HfZrNbGeO8 (I-4)

This crystal was modelled from HfZrTi2O8 (I-4; itself made from HfO2 by substitution) by replacing 50% of the Ti by Ge in an ordered pattern, then replacing Ti by Nb.

PBEsol: plane-wave DFT (VASP), gave the structure
MACE-MPA-0: machine-learned potential, relaxed for itself

Computing times, on virtual CPUs of a shared server
Method | k-points | One run
PBEsol (VASP) | 9×9×9 | 3.3 min on 8 CPUs
MACE-MPA-0 | n/a | under 1 s on 1 CPU
One run is the wall time to compute the 12-atom cell from scratch, at fixed geometry with those k-points, plus any analysis of its bands, orbitals and charges, which differs between methods.

The density of states is a broadened average over interpolated bands, and can be 20% or more from the value at the Fermi level itself. The orbitals' densities at the program's own Fermi level add up to more than the PBEsol density of states. Two such values in three are over 10% too low, and some by half.

The crystal is tetragonal (I-4). Its primitive cell in fractional coordinates:
a, b, c = 6.256, 6.256, 6.256 Å; α, β, γ = 133.32°, 133.32°, 68.16°
O 0.1571 0.5479 0.0228
O 0.1092 0.1422 0.4325
O 0.8656 0.8429 0.3908
O 0.8578 0.2902 0.9669
O 0.5252 0.1344 0.9772
O 0.7098 0.6767 0.5675
O 0.4521 0.4748 0.6092
O 0.3233 0.8908 0.0331
Ge 0 0 0
Nb 0.25 0.75 0.5
Zr 0.75 0.25 0.5
Hf 0.5 0.5 0

Property | Method and value
Formation energy (eV/atom) | PBEsol gives −2.878
Volume per atom (Å³) | PBEsol gives 10.61, MACE-MPA-0 gives 10.96
Bulk modulus (GPa) | MACE-MPA-0 gives 197
Density of states within 0.4 eV of E_F (states/eV per atom) | PBEsol gives 0.31

It has no band gap in PBEsol, and the states at the Fermi level are mainly Nb d.

At 0 K, MACE-MPA-0 finds no imaginary vibration at the zone centre.